Relaxed structures: Ga7N2P5

In Ga7N2P5, every Ga atom was replaced by B, Al or In. Each began in the structure of Ga7N2P5, and the atoms and the lattice relaxed within its symmetry.

Ga7N2P5 (I-4m2), relaxed in SG4 (VASP):
{"group": "I-4m2", "cell": {"a": 3.668, "c": 35.695}, "sites": [["Ga", "2a", 0, 0, 0], ["Ga", "4e", 0, 0, 0.132], ["Ga", "4e", 0, 0, 0.2895], ["Ga", "4e", 0, 0, 0.4215], ["N", "4f", 0, 0.5, 0.1053], ["P", "2c", 0, 0.5, 0.25], ["P", "4f", 0, 0.5, 0.5391], ["P", "4f", 0, 0.5, 0.6714]]}

Ga7N2P5 (I-4m2), relaxed in LAK (VASP):
{"group": "I-4m2", "cell": {"a": 3.72, "c": 36.499}, "sites": [["Ga", "2b", 0, 0, 0.5], ["Ga", "4e", 0, 0, 0.0777], ["Ga", "4e", 0, 0, 0.2105], ["Ga", "4e", 0, 0, 0.3674], ["N", "4f", 0, 0.5, 0.6051], ["P", "2d", 0, 0.5, 0.75], ["P", "4f", 0, 0.5, 0.0389], ["P", "4f", 0, 0.5, 0.1715]]}

B7N2P5 (I-4m2), relaxed in PBEsol (VASP):
{"group": "I-4m2", "cell": {"a": 3.035, "c": 29.977}, "sites": [["B", "2b", 0, 0, 0.5], ["B", "4e", 0, 0, 0.0776], ["B", "4e", 0, 0, 0.2114], ["B", "4e", 0, 0, 0.3662], ["N", "4f", 0, 0.5, 0.6057], ["P", "2d", 0, 0.5, 0.75], ["P", "4f", 0, 0.5, 0.0384], ["P", "4f", 0, 0.5, 0.173]]}

B7N2P5 (I-4m2), relaxed in SG4 (VASP):
{"group": "I-4m2", "cell": {"a": 3.025, "c": 29.878}, "sites": [["B", "2b", 0, 0, 0.5], ["B", "4e", 0, 0, 0.0778], ["B", "4e", 0, 0, 0.2114], ["B", "4e", 0, 0, 0.3664], ["N", "4f", 0, 0.5, 0.6057], ["P", "2d", 0, 0.5, 0.75], ["P", "4f", 0, 0.5, 0.0384], ["P", "4f", 0, 0.5, 0.173]]}

B7N2P5 (I-4m2), relaxed in LAK (VASP):
{"group": "I-4m2", "cell": {"a": 3.064, "c": 30.191}, "sites": [["B", "2a", 0, 0, 0], ["B", "4e", 0, 0, 0.1347], ["B", "4e", 0, 0, 0.2884], ["B", "4e", 0, 0, 0.4232], ["N", "4f", 0, 0.5, 0.1058], ["P", "2c", 0, 0.5, 0.25], ["P", "4f", 0, 0.5, 0.5382], ["P", "4f", 0, 0.5, 0.6734]]}

Al7N2P5 (I-4m2), relaxed in PBEsol (VASP):
{"group": "I-4m2", "cell": {"a": 3.675, "c": 35.123}, "sites": [["Al", "2b", 0, 0, 0.5], ["Al", "4e", 0, 0, 0.081], ["Al", "4e", 0, 0, 0.2091], ["Al", "4e", 0, 0, 0.3719], ["N", "4f", 0, 0.5, 0.6046], ["P", "2d", 0, 0.5, 0.75], ["P", "4f", 0, 0.5, 0.0405], ["P", "4f", 0, 0.5, 0.1687]]}

Al7N2P5 (I-4m2), relaxed in SG4 (VASP):
{"group": "I-4m2", "cell": {"a": 3.672, "c": 34.835}, "sites": [["Al", "2a", 0, 0, 0], ["Al", "4e", 0, 0, 0.1276], ["Al", "4e", 0, 0, 0.291], ["Al", "4e", 0, 0, 0.4186], ["N", "4f", 0, 0.5, 0.1045], ["P", "2c", 0, 0.5, 0.25], ["P", "4f", 0, 0.5, 0.5406], ["P", "4f", 0, 0.5, 0.6683]]}

Al7N2P5 (I-4m2), relaxed in LAK (VASP):
{"group": "I-4m2", "cell": {"a": 3.676, "c": 35.681}, "sites": [["Al", "2b", 0, 0, 0.5], ["Al", "4e", 0, 0, 0.08], ["Al", "4e", 0, 0, 0.2097], ["Al", "4e", 0, 0, 0.3703], ["N", "4f", 0, 0.5, 0.6049], ["P", "2d", 0, 0.5, 0.75], ["P", "4f", 0, 0.5, 0.04], ["P", "4f", 0, 0.5, 0.1697]]}

In7N2P5 (I-4m2), relaxed in PBEsol (VASP):
{"group": "I-4m2", "cell": {"a": 3.995, "c": 38.883}, "sites": [["In", "2a", 0, 0, 0], ["In", "4e", 0, 0, 0.1323], ["In", "4e", 0, 0, 0.2894], ["In", "4e", 0, 0, 0.4217], ["N", "4f", 0, 0.5, 0.1053], ["P", "2c", 0, 0.5, 0.25], ["P", "4f", 0, 0.5, 0.5391], ["P", "4f", 0, 0.5, 0.6715]]}

In7N2P5 (I-4m2), relaxed in SG4 (VASP):
{"group": "I-4m2", "cell": {"a": 3.992, "c": 38.74}, "sites": [["In", "2a", 0, 0, 0], ["In", "4e", 0, 0, 0.1321], ["In", "4e", 0, 0, 0.2895], ["In", "4e", 0, 0, 0.4216], ["N", "4f", 0, 0.5, 0.1053], ["P", "2c", 0, 0.5, 0.25], ["P", "4f", 0, 0.5, 0.5392], ["P", "4f", 0, 0.5, 0.6714]]}

In7N2P5 (I-4m2), relaxed in LAK (VASP):
{"group": "I-4m2", "cell": {"a": 4.057, "c": 39.673}, "sites": [["In", "2a", 0, 0, 0], ["In", "4e", 0, 0, 0.1331], ["In", "4e", 0, 0, 0.2892], ["In", "4e", 0, 0, 0.422], ["N", "4f", 0, 0.5, 0.1056], ["P", "2c", 0, 0.5, 0.25], ["P", "4f", 0, 0.5, 0.5391], ["P", "4f", 0, 0.5, 0.6719]]}

Al7N2P5 (I-4m2), held on the lattice of Ga7N2P5, relaxed in r2SCAN (VASP):
{"group": "I-4m2", "cell": {"a": 3.684, "c": 35.948}, "sites": [["Al", "2a", 0, 0, 0], ["Al", "4e", 0, 0, 0.1295], ["Al", "4e", 0, 0, 0.2904], ["Al", "4e", 0, 0, 0.4199], ["N", "4f", 0, 0.5, 0.1048], ["P", "2c", 0, 0.5, 0.25], ["P", "4f", 0, 0.5, 0.5401], ["P", "4f", 0, 0.5, 0.6695]]}

Al7N2P5 (I-4m2), held on the lattice of Ga7N2P5, relaxed in PBEsol (VASP):
{"group": "I-4m2", "cell": {"a": 3.674, "c": 35.821}, "sites": [["Al", "2b", 0, 0, 0.5], ["Al", "4e", 0, 0, 0.0805], ["Al", "4e", 0, 0, 0.2094], ["Al", "4e", 0, 0, 0.3712], ["N", "4f", 0, 0.5, 0.6047], ["P", "2d", 0, 0.5, 0.75], ["P", "4f", 0, 0.5, 0.0402], ["P", "4f", 0, 0.5, 0.1692]]}

Al7N2P5 (I-4m2), held on the lattice of Ga7N2P5, relaxed in SG4 (VASP):
{"group": "I-4m2", "cell": {"a": 3.668, "c": 35.696}, "sites": [["Al", "2a", 0, 0, 0], ["Al", "4e", 0, 0, 0.1285], ["Al", "4e", 0, 0, 0.2907], ["Al", "4e", 0, 0, 0.4192], ["N", "4f", 0, 0.5, 0.1046], ["P", "2c", 0, 0.5, 0.25], ["P", "4f", 0, 0.5, 0.5403], ["P", "4f", 0, 0.5, 0.6689]]}

Al7N2P5 (I-4m2), held on the lattice of Ga7N2P5, relaxed in LAK (VASP):
{"group": "I-4m2", "cell": {"a": 3.72, "c": 36.499}, "sites": [["Al", "2a", 0, 0, 0], ["Al", "4e", 0, 0, 0.1304], ["Al", "4e", 0, 0, 0.2901], ["Al", "4e", 0, 0, 0.4205], ["N", "4f", 0, 0.5, 0.1049], ["P", "2c", 0, 0.5, 0.25], ["P", "4f", 0, 0.5, 0.5398], ["P", "4f", 0, 0.5, 0.6701]]}
